Relaxed structures: Cd7S5Se2

One point defect at a time was put into Cd7S5Se2: S vacancy (site 2 of 3); Cu interstitial. The perfect cell has 28 atoms. Its lattice was held, and the atoms relaxed.

Cd7S5Se2 (I-4m2), relaxed in HSE06:
{"group": "I-4m2", "cell": {"a": 4.214, "c": 41.703}, "sites": [["Cd", "2b", 0, 0, 0.5], ["Cd", "4e", 0, 0, 0.0693], ["Cd", "4e", 0, 0, 0.2152], ["Cd", "4e", 0, 0, 0.3612], ["S", "2c", 0, 0.5, 0.25], ["S", "4f", 0, 0.5, 0.104], ["S", "4f", 0, 0.5, 0.5346], ["Se", "4f", 0, 0.5, 0.677]]}

A neutral S vacancy (site 2 of 3) in Cd7S5Se2 (I-4m2), 28-atom cell, relaxed in HSE06:
27
Lattice="-4.214 4.214 0 -4.214 -4.214 0 2.107 2.107 20.8516" pbc="T T T"
S -2.052 0 1.325
S -6.238 0 1.355
Cd -4.141 0.002 2.842
Cd -4.164 4.211 2.814
S -4.208 -2.114 4.296
S -4.21 2.113 4.303
Cd -2.113 -2.111 5.796
Cd -2.103 2.108 5.792
Se -6.403 -0.004 7.412
Se -2.191 0.001 7.409
Cd -4.309 0.024 9.046
Cd -0.097 -0.027 9.044
S -0.133 2.105 10.488
S -4.379 2.106 10.556
Cd -2.215 2.107 11.982
Cd -2.313 -2.107 12.055
Se -2.336 0.037 13.636
Se -2.342 4.176 13.636
Cd -4.456 0.288 15.264
Cd -4.456 3.91 15.274
S 0.072 2.104 16.395
Cd -5.865 2.106 17.317
Cd -1.549 2.107 18.243
S -1.982 -0.132 19.22
S -1.981 4.345 19.22
Cd -4.091 0.023 20.72
Cd -4.093 4.19 20.72

A neutral S vacancy (site 2 of 3) in Cd7S5Se2 (I-4m2), 28-atom cell, relaxed in PBEsol:
27
Lattice="-4.1728 4.1728 0 -4.1728 -4.1728 0 2.0864 2.0864 20.6111" pbc="T T T"
S -6.18 -0.001 1.314
S -2.039 -0.001 1.288
Cd -4.105 0.003 2.796
Cd -4.126 4.168 2.762
S -4.169 -2.095 4.234
S -4.171 2.093 4.245
Cd -2.094 -2.09 5.724
Cd -2.08 2.087 5.719
Se -6.341 -0.004 7.333
Se -2.171 0.001 7.329
Cd -4.265 0.033 8.96
Cd -0.095 -0.036 8.956
S -0.122 2.084 10.377
S -4.332 2.086 10.468
Cd -2.294 -2.088 11.948
Cd -2.172 2.086 11.865
Se -2.314 0.04 13.514
Se -2.315 4.13 13.515
Cd -4.408 0.345 15.135
Cd -4.409 3.821 15.137
S 0.086 2.084 16.177
Cd -5.811 2.084 17.102
Cd -1.523 2.086 18.015
S -1.974 -0.147 18.963
S -1.974 4.318 18.964
Cd -4.063 0.019 20.452
Cd -4.065 4.152 20.452

A neutral S vacancy (site 2 of 3) in Cd7S5Se2 (I-4m2), 28-atom cell, relaxed in r2SCAN:
27
Lattice="-4.2109 4.2109 0 -4.2109 -4.2109 0 2.1054 2.1054 20.7946" pbc="T T T"
S -6.239 -0.001 1.334
S -2.061 -0.001 1.302
Cd -4.143 0.002 2.826
Cd -4.168 4.206 2.79
S -4.21 -2.115 4.275
S -4.212 2.113 4.284
Cd -2.115 -2.109 5.778
Cd -2.103 2.107 5.773
Se -6.4 -0.004 7.396
Se -2.191 0.001 7.392
Cd -4.305 0.031 9.033
Cd -0.097 -0.034 9.031
S -0.125 2.103 10.467
S -4.372 2.105 10.551
Cd -2.312 -2.107 12.048
Cd -2.197 2.104 11.967
Se -2.329 0.039 13.624
Se -2.33 4.169 13.625
Cd -4.443 0.33 15.261
Cd -4.443 3.874 15.263
S 0.083 2.103 16.338
Cd -5.847 2.103 17.249
Cd -1.542 2.105 18.183
S -1.993 -0.143 19.14
S -1.993 4.352 19.141
Cd -4.1 0.022 20.641
Cd -4.101 4.187 20.641
